Orthorhombic PbZn2STe2 from first principles

This crystal was derived from PbCd2STe2 (Imm2; itself made from CdTe by substitution) by replacing Cd by Zn.

VASP relaxed the cell in r2SCAN, with PBE PAW potentials (S, Zn, Te, Pb_d), a 500 eV cutoff, Gaussian smearing of 0.02 eV. That geometry also served for G0W0@r2SCAN (VASP). A copy was also relaxed with PBEsol (VASP).

Computing times, on virtual CPUs of a shared Intel Xeon server
Method | k-points | One run
r2SCAN (VASP) | 6×6×6 | 3.3 min on 8 CPUs
PBEsol (VASP) | 6×6×6 | 2.5 min on 1 CPU
SCAN (VASP) | 6×6×6 | 12 min on 1 CPU
HSE06 (VASP) | 3×3×3 | 2.8 min on 8 CPUs
G0W0@r2SCAN (VASP) | 3×3×3 | 19 min on 16 CPUs
evGW0@r2SCAN (VASP) | 2×2×2 | 9.5 min on 16 CPUs
One run is the wall time to compute the 6-atom cell from scratch, at fixed geometry with those k-points, plus any analysis of its bands, orbitals and charges, which differs between methods.

A machine-learned potential finds that this structure, once disturbed, distorts and gains at least 22 meV per atom. The G0W0@r2SCAN k-mesh misses a band edge, which was reached by a step of 0.35 eV along the r2SCAN bands. Spin-orbit coupling is left out of the properties listed below, though the crystal holds Pb and Te. The formation energy's elemental references include the S8 molecule.

Property | Method and value
Band gap (eV) | r2SCAN gives 1.17, G0W0@r2SCAN gives 1.47, PBEsol gives 0.84
Formation energy (eV/atom) | r2SCAN gives −0.491, PBEsol gives −0.334
Volume per atom (Å³) | r2SCAN gives 30.49, PBEsol gives 29.75

In r2SCAN the gap is indirect; the valence edge is mainly Te p and S p. The self-consistent evGW0@r2SCAN in the program VASP gives a band gap of 1.35 eV.

At 0 K, the machine-learned potential PET-OMat-S finds it unstable against strain.

data_PbZn2STe2
_symmetry_space_group_name_H-M 'Imm2'
_symmetry_Int_Tables_number 44
_cell_length_a 4.216
_cell_length_b 4.455
_cell_length_c 19.481
_cell_angle_alpha 90
_cell_angle_beta 90
_cell_angle_gamma 90
loop_
_atom_site_label
_atom_site_fract_x
_atom_site_fract_y
_atom_site_fract_z
S1 0.5 0 0.3933
Zn1 0 0 0.678
Zn2 0 0 0.3332
Te1 0 0.5 0.2581
Te2 0.5 0 0.1025
Pb1 0 0 0.9849